Relaxed structures: Mo2Ru3

In Mo2Ru3, every Ru atom was replaced by Rh or Pt. Each began in the structure of Mo2Ru3, and the atoms and the lattice relaxed within its symmetry.

Mo2Pt3 (P-3m1), unstable to distortion according to a learned potential, relaxed in PBEsol (GPAW):
{"group": "P-3m1", "cell": {"a": 2.744, "c": 23.38}, "sites": [["Mo", "2d", "1/3", "2/3", 0.4485], ["Mo", "2d", "1/3", "2/3", 0.6549], ["Pt", "2d", "1/3", "2/3", 0.05], ["Pt", "2d", "1/3", "2/3", 0.252], ["Pt", "2d", "1/3", "2/3", 0.8497]]}

Mo2Pt3 (P-3m1), held on the lattice of Mo2Ru3, relaxed in r2SCAN (VASP):
{"group": "P-3m1", "cell": {"a": 2.73, "c": 22.466}, "sites": [["Mo", "2d", "1/3", "2/3", 0.4488], ["Mo", "2d", "1/3", "2/3", 0.6546], ["Pt", "2d", "1/3", "2/3", 0.0498], ["Pt", "2d", "1/3", "2/3", 0.2509], ["Pt", "2d", "1/3", "2/3", 0.8503]]}

Mo2Pt3 (P-3m1), held on the lattice of Mo2Ru3, relaxed in PBEsol (GPAW):
{"group": "P-3m1", "cell": {"a": 2.714, "c": 22.239}, "sites": [["Mo", "2d", "1/3", "2/3", 0.4495], ["Mo", "2d", "1/3", "2/3", 0.6533], ["Pt", "2d", "1/3", "2/3", 0.0499], ["Pt", "2d", "1/3", "2/3", 0.2518], ["Pt", "2d", "1/3", "2/3", 0.8498]]}
